Relaxed structures: Ir2Ni8Zn

Films of Ir2Ni8Zn were cut with (001) or (100) faces. Each has the bulk's composition, and bare surfaces. Indices refer to the conventional cell of the ordered crystal (C2/m). The in-plane lattice was held at the bulk's, and all atoms relaxed.

The (001) surface of Ir2Ni8Zn (C2/m), 10.9 Å film, spin-polarized, relaxed in r2SCAN:
22
Lattice="3.597 -0.0001 0 -1.7984 6.3729 0 0 0 23.3774" pbc="T T F"
Ni 1.798 4.306 6.605
Ir 1.798 1.827 7.067
Ni 0 5.744 7.451
Ni 0 3.304 7.866
Ni -0.001 0.828 8.421
Zn 1.798 4.772 8.983
Ni 1.798 2.327 9.434
Ni 0 6.195 9.932
Ni 0 3.754 10.46
Ir -0.001 1.322 10.923
Ni 1.798 5.166 11.452
Ni 1.798 2.802 11.926
Ir 1.798 0.273 12.455
Ni 0 4.214 12.917
Ni 0 1.773 13.446
Ni 1.798 5.641 13.943
Zn 1.798 3.196 14.395
Ni 1.798 0.767 14.956
Ni 0 4.664 15.511
Ni 0 2.224 15.927
Ir 1.798 6.141 16.311
Ni 1.798 3.662 16.773

The (001) surface of Ir2Ni8Zn (C2/m), 10.9 Å film, spin-polarized, relaxed in PBEsol:
22
Lattice="3.5836 -0.0001 0 -1.7917 6.3607 0 0 0 23.3774" pbc="T T F"
Ni 1.791 4.297 6.666
Ir 1.791 1.831 7.101
Ni 0 5.75 7.457
Ni 0 3.294 7.89
Ni -0.001 0.843 8.449
Zn 1.791 4.774 9.003
Ni 1.791 2.334 9.459
Ni 0 6.212 9.933
Ni 0 3.761 10.466
Ir -0.001 1.332 10.932
Ni 1.791 5.168 11.451
Ni 1.791 2.785 11.927
Ir 1.791 0.26 12.445
Ni 0 4.192 12.911
Ni 0 1.741 13.445
Ni 1.791 5.618 13.918
Zn 1.791 3.179 14.374
Ni 1.791 0.75 14.928
Ni 0 4.659 15.487
Ni 0 2.203 15.921
Ir 1.791 6.121 16.276
Ni 1.791 3.656 16.712

The (100) surface of Ir2Ni8Zn (C2/m), 12.2 Å film, spin-polarized, relaxed in r2SCAN:
22
Lattice="5.683 0.0002 0 -0.0001 3.597 0 0 0 24.5891" pbc="T T F"
Ir 1.014 0 6.538
Ni 5.069 1.799 7.073
Ni 3.299 0 7.478
Ni 1.605 1.799 8.082
Ni 5.546 0 8.663
Zn 3.834 1.799 9.184
Ni 2.139 0 9.746
Ni 0.466 1.799 10.285
Ni 4.412 0 10.865
Ni 2.744 1.799 11.431
Ir 1.052 0 11.99
Ir 4.942 1.799 12.599
Ni 3.25 0 13.158
Ni 1.582 1.799 13.724
Ni 5.528 0 14.304
Ni 3.855 1.799 14.843
Zn 2.16 0 15.405
Ni 0.448 1.799 15.926
Ni 4.389 0 16.507
Ni 2.696 1.799 17.111
Ni 0.925 0 17.516
Ir 4.981 1.799 18.051

The (100) surface of Ir2Ni8Zn (C2/m), 12.2 Å film, spin-polarized, relaxed in PBEsol:
22
Lattice="5.6635 0.0002 0 -0.0001 3.5836 0 0 0 24.5891" pbc="T T F"
Ir 1.008 0 6.633
Ni 5.06 1.792 7.122
Ni 3.314 0 7.515
Ni 1.632 1.792 8.136
Ni 5.543 0 8.74
Zn 3.841 1.792 9.226
Ni 2.159 0 9.77
Ni 0.465 1.792 10.326
Ni 4.4 0 10.899
Ni 2.74 1.792 11.453
Ir 1.04 0 11.975
Ir 4.933 1.792 12.614
Ni 3.234 0 13.136
Ni 1.574 1.792 13.69
Ni 5.509 0 14.263
Ni 3.814 1.792 14.819
Zn 2.132 0 15.363
Ni 0.431 1.792 15.849
Ni 4.342 0 16.453
Ni 2.66 1.792 17.074
Ni 0.914 0 17.467
Ir 4.966 1.792 17.956
